Relaxed structures: VCr3Si4

Biaxial strain was applied to VCr3Si4 in the (0001) plane. Positive strain is tensile. Indices refer to the conventional cell of the ordered crystal (R3). On the cubic axes of the simpler crystal in which V and Cr aren't told apart, (0001) is of the type {111}. The atoms and the rest of the lattice relaxed, so that the only stress is the imposed one.

VCr3Si4 (R3), +0.8% biaxial strain in the (0001) plane, relaxed in PBEsol (Quantum ESPRESSO):
{"group": "R3", "cell": {"a": 6.513, "c": 7.947}, "sites": [["Cr", "9b", 0.0861, 0.4036, 0.5468], ["Si", "3a", 0, 0, 0.6579], ["Si", "9b", 0.0329, 0.7641, 0.114], ["V", "3a", 0, 0, 0.3596]]}

VCr3Si4 (R3), +1.6% biaxial strain in the (0001) plane, relaxed in PBEsol (Quantum ESPRESSO):
{"group": "R3", "cell": {"a": 6.565, "c": 7.903}, "sites": [["Cr", "9b", 0.0849, 0.4027, 0.5466], ["Si", "3a", 0, 0, 0.6587], ["Si", "9b", 0.0328, 0.7629, 0.114], ["V", "3a", 0, 0, 0.3594]]}

VCr3Si4 (R3), +2.4% biaxial strain in the (0001) plane, relaxed in PBEsol (Quantum ESPRESSO):
{"group": "R3", "cell": {"a": 6.616, "c": 7.859}, "sites": [["Cr", "9b", 0.0835, 0.4017, 0.5465], ["Si", "3a", 0, 0, 0.6595], ["Si", "9b", 0.0327, 0.7616, 0.114], ["V", "3a", 0, 0, 0.359]]}

VCr3Si4 (R3), +2.4% biaxial strain in the (0001) plane, other dimensions held, relaxed in PBEsol (Quantum ESPRESSO):
{"group": "R3", "cell": {"a": 6.616, "c": 7.992}, "sites": [["Cr", "9b", 0.0845, 0.4032, 0.5465], ["Si", "3a", 0, 0, 0.6588], ["Si", "9b", 0.0331, 0.7635, 0.114], ["V", "3a", 0, 0, 0.3599]]}
